Relaxed structures: MgHg2ZnSe4

A uniaxial stress strained MgHg2ZnSe4 along [0001]. Positive strain is tensile. The atoms and the rest of the lattice relaxed, so that the only stress is the imposed one.

MgHg2ZnSe4 (R3m), relaxed in r2SCAN (our DFT code):
{"group": "R3m", "cell": {"a": 4.236, "c": 41.586}, "sites": [["Hg", "3a", 0, 0, 0.2495], ["Hg", "3a", 0, 0, 0.7525], ["Mg", "3a", 0, 0, 0.9992], ["Se", "3a", 0, 0, 0.0611], ["Se", "3a", 0, 0, 0.3134], ["Se", "3a", 0, 0, 0.5584], ["Se", "3a", 0, 0, 0.8164], ["Zn", "3a", 0, 0, 0.4995]]}

MgHg2ZnSe4 (R3m), relaxed in rVV10 (VASP):
{"group": "R3m", "cell": {"a": 4.306, "c": 42.264}, "sites": [["Hg", "3a", 0, 0, 0.2477], ["Hg", "3a", 0, 0, 0.75], ["Mg", "3a", 0, 0, 0.001], ["Se", "3a", 0, 0, 0.1836], ["Se", "3a", 0, 0, 0.4417], ["Se", "3a", 0, 0, 0.6858], ["Se", "3a", 0, 0, 0.9396], ["Zn", "3a", 0, 0, 0.5006]]}

MgHg2ZnSe4 (R3m), relaxed in GAM (VASP):
{"group": "R3m", "cell": {"a": 4.365, "c": 42.751}, "sites": [["Hg", "3a", 0, 0, 0.2501], ["Hg", "3a", 0, 0, 0.7516], ["Mg", "3a", 0, 0, 0.999], ["Se", "3a", 0, 0, 0.0601], ["Se", "3a", 0, 0, 0.3144], ["Se", "3a", 0, 0, 0.5589], ["Se", "3a", 0, 0, 0.8159], ["Zn", "3a", 0, 0, 0.5]]}

MgHg2ZnSe4 (R3m), relaxed in r2SCAN+SOC (our DFT code):
{"group": "R3m", "cell": {"a": 4.23, "c": 41.467}, "sites": [["Hg", "3a", 0, 0, 0.2494], ["Hg", "3a", 0, 0, 0.7525], ["Mg", "3a", 0, 0, 0.9992], ["Se", "3a", 0, 0, 0.0613], ["Se", "3a", 0, 0, 0.3133], ["Se", "3a", 0, 0, 0.5586], ["Se", "3a", 0, 0, 0.8163], ["Zn", "3a", 0, 0, 0.4995]]}

MgHg2ZnSe4 (R3m), relaxed in HISS+SOC (our DFT code):
{"group": "R3m", "cell": {"a": 4.214, "c": 41.232}, "sites": [["Hg", "3a", 0, 0, 0.2492], ["Hg", "3a", 0, 0, 0.7522], ["Mg", "3a", 0, 0, 0.9993], ["Se", "3a", 0, 0, 0.0617], ["Se", "3a", 0, 0, 0.313], ["Se", "3a", 0, 0, 0.559], ["Se", "3a", 0, 0, 0.816], ["Zn", "3a", 0, 0, 0.4995]]}

MgHg2ZnSe4 (R3m), relaxed in LDA (CP2K):
{"group": "R3m", "cell": {"a": 4.189, "c": 40.949}, "sites": [["Hg", "3a", 0, 0, 0.2473], ["Hg", "3a", 0, 0, 0.7512], ["Mg", "3a", 0, 0, 0.0007], ["Se", "3a", 0, 0, 0.1833], ["Se", "3a", 0, 0, 0.4416], ["Se", "3a", 0, 0, 0.6871], ["Se", "3a", 0, 0, 0.9381], ["Zn", "3a", 0, 0, 0.5007]]}

MgHg2ZnSe4 (R3m), +0.8% uniaxial strain along [0001], relaxed in r2SCAN (our DFT code):
{"group": "R3m", "cell": {"a": 4.225, "c": 41.918}, "sites": [["Hg", "3a", 0, 0, 0.2497], ["Hg", "3a", 0, 0, 0.7528], ["Mg", "3a", 0, 0, 0.9994], ["Se", "3a", 0, 0, 0.0609], ["Se", "3a", 0, 0, 0.3131], ["Se", "3a", 0, 0, 0.5582], ["Se", "3a", 0, 0, 0.8162], ["Zn", "3a", 0, 0, 0.4996]]}

MgHg2ZnSe4 (R3m), +0.8% uniaxial strain along [0001], relaxed in PBEsol (our DFT code):
{"group": "R3m", "cell": {"a": 4.205, "c": 41.588}, "sites": [["Hg", "3a", 0, 0, 0.2493], ["Hg", "3a", 0, 0, 0.7528], ["Mg", "3a", 0, 0, 0.9994], ["Se", "3a", 0, 0, 0.0615], ["Se", "3a", 0, 0, 0.3128], ["Se", "3a", 0, 0, 0.5583], ["Se", "3a", 0, 0, 0.8163], ["Zn", "3a", 0, 0, 0.4995]]}

MgHg2ZnSe4 (R3m), +0.8% uniaxial strain along [0001], relaxed in rVV10 (VASP):
{"group": "R3m", "cell": {"a": 4.295, "c": 42.606}, "sites": [["Hg", "3a", 0, 0, 0.2502], ["Hg", "3a", 0, 0, 0.7526], ["Mg", "3a", 0, 0, 0.9992], ["Se", "3a", 0, 0, 0.0602], ["Se", "3a", 0, 0, 0.314], ["Se", "3a", 0, 0, 0.5581], ["Se", "3a", 0, 0, 0.8162], ["Zn", "3a", 0, 0, 0.4995]]}

MgHg2ZnSe4 (R3m), +0.8% uniaxial strain along [0001], relaxed in r2SCAN+SOC (our DFT code):
{"group": "R3m", "cell": {"a": 4.22, "c": 41.799}, "sites": [["Hg", "3a", 0, 0, 0.2473], ["Hg", "3a", 0, 0, 0.7504], ["Mg", "3a", 0, 0, 0.0007], ["Se", "3a", 0, 0, 0.1838], ["Se", "3a", 0, 0, 0.4416], ["Se", "3a", 0, 0, 0.6869], ["Se", "3a", 0, 0, 0.9389], ["Zn", "3a", 0, 0, 0.5004]]}

MgHg2ZnSe4 (R3m), +0.8% uniaxial strain along [0001], relaxed in HISS+SOC (our DFT code):
{"group": "R3m", "cell": {"a": 4.205, "c": 41.558}, "sites": [["Hg", "3a", 0, 0, 0.2475], ["Hg", "3a", 0, 0, 0.7506], ["Mg", "3a", 0, 0, 0.0005], ["Se", "3a", 0, 0, 0.1841], ["Se", "3a", 0, 0, 0.4412], ["Se", "3a", 0, 0, 0.6872], ["Se", "3a", 0, 0, 0.9384], ["Zn", "3a", 0, 0, 0.5003]]}

MgHg2ZnSe4 (R3m), +0.8% uniaxial strain along [0001], relaxed in LDA (CP2K):
{"group": "R3m", "cell": {"a": 4.179, "c": 41.273}, "sites": [["Hg", "3a", 0, 0, 0.2471], ["Hg", "3a", 0, 0, 0.751], ["Mg", "3a", 0, 0, 0.0006], ["Se", "3a", 0, 0, 0.1835], ["Se", "3a", 0, 0, 0.4418], ["Se", "3a", 0, 0, 0.6874], ["Se", "3a", 0, 0, 0.9382], ["Zn", "3a", 0, 0, 0.5005]]}

MgHg2ZnSe4 (R3m), +1.6% uniaxial strain along [0001], relaxed in r2SCAN (our DFT code):
{"group": "R3m", "cell": {"a": 4.215, "c": 42.251}, "sites": [["Hg", "3a", 0, 0, 0.2498], ["Hg", "3a", 0, 0, 0.753], ["Mg", "3a", 0, 0, 0.9995], ["Se", "3a", 0, 0, 0.0608], ["Se", "3a", 0, 0, 0.3129], ["Se", "3a", 0, 0, 0.558], ["Se", "3a", 0, 0, 0.8161], ["Zn", "3a", 0, 0, 0.4998]]}

MgHg2ZnSe4 (R3m), +1.6% uniaxial strain along [0001], relaxed in PBEsol (our DFT code):
{"group": "R3m", "cell": {"a": 4.195, "c": 41.918}, "sites": [["Hg", "3a", 0, 0, 0.247], ["Hg", "3a", 0, 0, 0.7505], ["Mg", "3a", 0, 0, 0.0004], ["Se", "3a", 0, 0, 0.1838], ["Se", "3a", 0, 0, 0.4419], ["Se", "3a", 0, 0, 0.6874], ["Se", "3a", 0, 0, 0.9386], ["Zn", "3a", 0, 0, 0.5003]]}

MgHg2ZnSe4 (R3m), +1.6% uniaxial strain along [0001], relaxed in rVV10 (VASP):
{"group": "R3m", "cell": {"a": 4.284, "c": 42.944}, "sites": [["Hg", "3a", 0, 0, 0.2472], ["Hg", "3a", 0, 0, 0.7497], ["Mg", "3a", 0, 0, 0.0007], ["Se", "3a", 0, 0, 0.1839], ["Se", "3a", 0, 0, 0.442], ["Se", "3a", 0, 0, 0.6863], ["Se", "3a", 0, 0, 0.9399], ["Zn", "3a", 0, 0, 0.5003]]}

MgHg2ZnSe4 (R3m), +1.6% uniaxial strain along [0001], relaxed in r2SCAN+SOC (our DFT code):
{"group": "R3m", "cell": {"a": 4.21, "c": 42.131}, "sites": [["Hg", "3a", 0, 0, 0.2497], ["Hg", "3a", 0, 0, 0.753], ["Mg", "3a", 0, 0, 0.9995], ["Se", "3a", 0, 0, 0.061], ["Se", "3a", 0, 0, 0.3128], ["Se", "3a", 0, 0, 0.5582], ["Se", "3a", 0, 0, 0.816], ["Zn", "3a", 0, 0, 0.4998]]}

MgHg2ZnSe4 (R3m), +1.6% uniaxial strain along [0001], relaxed in HISS+SOC (our DFT code):
{"group": "R3m", "cell": {"a": 4.195, "c": 41.888}, "sites": [["Hg", "3a", 0, 0, 0.2495], ["Hg", "3a", 0, 0, 0.7527], ["Mg", "3a", 0, 0, 0.9996], ["Se", "3a", 0, 0, 0.0615], ["Se", "3a", 0, 0, 0.3125], ["Se", "3a", 0, 0, 0.5587], ["Se", "3a", 0, 0, 0.8157], ["Zn", "3a", 0, 0, 0.4998]]}

MgHg2ZnSe4 (R3m), +1.6% uniaxial strain along [0001], relaxed in LDA (CP2K):
{"group": "R3m", "cell": {"a": 4.168, "c": 41.6}, "sites": [["Hg", "3a", 0, 0, 0.2491], ["Hg", "3a", 0, 0, 0.7531], ["Mg", "3a", 0, 0, 0.9998], ["Se", "3a", 0, 0, 0.0618], ["Se", "3a", 0, 0, 0.3124], ["Se", "3a", 0, 0, 0.558], ["Se", "3a", 0, 0, 0.8163], ["Zn", "3a", 0, 0, 0.4995]]}

MgHg2ZnSe4 (R3m), +2.4% uniaxial strain along [0001], relaxed in r2SCAN (our DFT code):
{"group": "R3m", "cell": {"a": 4.205, "c": 42.583}, "sites": [["Hg", "3a", 0, 0, 0.2468], ["Hg", "3a", 0, 0, 0.75], ["Mg", "3a", 0, 0, 0.0003], ["Se", "3a", 0, 0, 0.1841], ["Se", "3a", 0, 0, 0.4421], ["Se", "3a", 0, 0, 0.6873], ["Se", "3a", 0, 0, 0.9393], ["Zn", "3a", 0, 0, 0.5001]]}

MgHg2ZnSe4 (R3m), +2.4% uniaxial strain along [0001], relaxed in PBEsol (our DFT code):
{"group": "R3m", "cell": {"a": 4.185, "c": 42.248}, "sites": [["Hg", "3a", 0, 0, 0.2467], ["Hg", "3a", 0, 0, 0.7504], ["Mg", "3a", 0, 0, 0.0003], ["Se", "3a", 0, 0, 0.184], ["Se", "3a", 0, 0, 0.442], ["Se", "3a", 0, 0, 0.6877], ["Se", "3a", 0, 0, 0.9387], ["Zn", "3a", 0, 0, 0.5002]]}

MgHg2ZnSe4 (R3m), +2.4% uniaxial strain along [0001], relaxed in rVV10 (VASP):
{"group": "R3m", "cell": {"a": 4.273, "c": 43.282}, "sites": [["Hg", "3a", 0, 0, 0.2505], ["Hg", "3a", 0, 0, 0.753], ["Mg", "3a", 0, 0, 0.9995], ["Se", "3a", 0, 0, 0.06], ["Se", "3a", 0, 0, 0.3135], ["Se", "3a", 0, 0, 0.5578], ["Se", "3a", 0, 0, 0.8159], ["Zn", "3a", 0, 0, 0.4998]]}

MgHg2ZnSe4 (R3m), +2.4% uniaxial strain along [0001], relaxed in GAM (VASP):
{"group": "R3m", "cell": {"a": 4.339, "c": 43.782}, "sites": [["Hg", "3a", 0, 0, 0.2504], ["Hg", "3a", 0, 0, 0.7521], ["Mg", "3a", 0, 0, 0.9993], ["Se", "3a", 0, 0, 0.0599], ["Se", "3a", 0, 0, 0.3139], ["Se", "3a", 0, 0, 0.5585], ["Se", "3a", 0, 0, 0.8156], ["Zn", "3a", 0, 0, 0.5003]]}

MgHg2ZnSe4 (R3m), +2.4% uniaxial strain along [0001], relaxed in r2SCAN+SOC (our DFT code):
{"group": "R3m", "cell": {"a": 4.2, "c": 42.462}, "sites": [["Hg", "3a", 0, 0, 0.2499], ["Hg", "3a", 0, 0, 0.7532], ["Mg", "3a", 0, 0, 0.9996], ["Se", "3a", 0, 0, 0.0609], ["Se", "3a", 0, 0, 0.3126], ["Se", "3a", 0, 0, 0.558], ["Se", "3a", 0, 0, 0.8159], ["Zn", "3a", 0, 0, 0.4999]]}

MgHg2ZnSe4 (R3m), +2.4% uniaxial strain along [0001], relaxed in HISS+SOC (our DFT code):
{"group": "R3m", "cell": {"a": 4.186, "c": 42.218}, "sites": [["Hg", "3a", 0, 0, 0.2497], ["Hg", "3a", 0, 0, 0.7529], ["Mg", "3a", 0, 0, 0.9997], ["Se", "3a", 0, 0, 0.0614], ["Se", "3a", 0, 0, 0.3123], ["Se", "3a", 0, 0, 0.5585], ["Se", "3a", 0, 0, 0.8156], ["Zn", "3a", 0, 0, 0.4999]]}

MgHg2ZnSe4 (R3m), +2.4% uniaxial strain along [0001], relaxed in LDA (CP2K):
{"group": "R3m", "cell": {"a": 4.158, "c": 41.928}, "sites": [["Hg", "3a", 0, 0, 0.2493], ["Hg", "3a", 0, 0, 0.7534], ["Mg", "3a", 0, 0, 0], ["Se", "3a", 0, 0, 0.0617], ["Se", "3a", 0, 0, 0.3122], ["Se", "3a", 0, 0, 0.5578], ["Se", "3a", 0, 0, 0.8161], ["Zn", "3a", 0, 0, 0.4997]]}

MgHg2ZnSe4 (R3m), +2.4% uniaxial strain along [0001], other dimensions held, relaxed in r2SCAN (our DFT code):
{"group": "R3m", "cell": {"a": 4.236, "c": 42.583}, "sites": [["Hg", "3a", 0, 0, 0.2498], ["Hg", "3a", 0, 0, 0.753], ["Mg", "3a", 0, 0, 0.9996], ["Se", "3a", 0, 0, 0.0609], ["Se", "3a", 0, 0, 0.3128], ["Se", "3a", 0, 0, 0.5581], ["Se", "3a", 0, 0, 0.816], ["Zn", "3a", 0, 0, 0.4999]]}

MgHg2ZnSe4 (R3m), +2.4% uniaxial strain along [0001], other dimensions held, relaxed in PBEsol (our DFT code):
{"group": "R3m", "cell": {"a": 4.216, "c": 42.248}, "sites": [["Hg", "3a", 0, 0, 0.2494], ["Hg", "3a", 0, 0, 0.753], ["Mg", "3a", 0, 0, 0.9996], ["Se", "3a", 0, 0, 0.0614], ["Se", "3a", 0, 0, 0.3124], ["Se", "3a", 0, 0, 0.5582], ["Se", "3a", 0, 0, 0.8161], ["Zn", "3a", 0, 0, 0.4998]]}

MgHg2ZnSe4 (R3m), +2.4% uniaxial strain along [0001], other dimensions held, relaxed in rVV10 (VASP):
{"group": "R3m", "cell": {"a": 4.306, "c": 43.282}, "sites": [["Hg", "3a", 0, 0, 0.2472], ["Hg", "3a", 0, 0, 0.7497], ["Mg", "3a", 0, 0, 0.0006], ["Se", "3a", 0, 0, 0.184], ["Se", "3a", 0, 0, 0.442], ["Se", "3a", 0, 0, 0.6864], ["Se", "3a", 0, 0, 0.9398], ["Zn", "3a", 0, 0, 0.5002]]}

MgHg2ZnSe4 (R3m), +2.4% uniaxial strain along [0001], other dimensions held, relaxed in r2SCAN+SOC (our DFT code):
{"group": "R3m", "cell": {"a": 4.23, "c": 42.462}, "sites": [["Hg", "3a", 0, 0, 0.2471], ["Hg", "3a", 0, 0, 0.7503], ["Mg", "3a", 0, 0, 0.0005], ["Se", "3a", 0, 0, 0.1841], ["Se", "3a", 0, 0, 0.4418], ["Se", "3a", 0, 0, 0.6873], ["Se", "3a", 0, 0, 0.9389], ["Zn", "3a", 0, 0, 0.5001]]}

MgHg2ZnSe4 (R3m), +2.4% uniaxial strain along [0001], other dimensions held, relaxed in HISS+SOC (our DFT code):
{"group": "R3m", "cell": {"a": 4.215, "c": 42.218}, "sites": [["Hg", "3a", 0, 0, 0.2495], ["Hg", "3a", 0, 0, 0.7527], ["Mg", "3a", 0, 0, 0.9996], ["Se", "3a", 0, 0, 0.0615], ["Se", "3a", 0, 0, 0.3124], ["Se", "3a", 0, 0, 0.5587], ["Se", "3a", 0, 0, 0.8156], ["Zn", "3a", 0, 0, 0.4999]]}

MgHg2ZnSe4 (R3m), +2.4% uniaxial strain along [0001], other dimensions held, relaxed in LDA (CP2K):
{"group": "R3m", "cell": {"a": 4.19, "c": 41.928}, "sites": [["Hg", "3a", 0, 0, 0.249], ["Hg", "3a", 0, 0, 0.7531], ["Mg", "3a", 0, 0, 0.9999], ["Se", "3a", 0, 0, 0.0619], ["Se", "3a", 0, 0, 0.3122], ["Se", "3a", 0, 0, 0.558], ["Se", "3a", 0, 0, 0.8162], ["Zn", "3a", 0, 0, 0.4996]]}
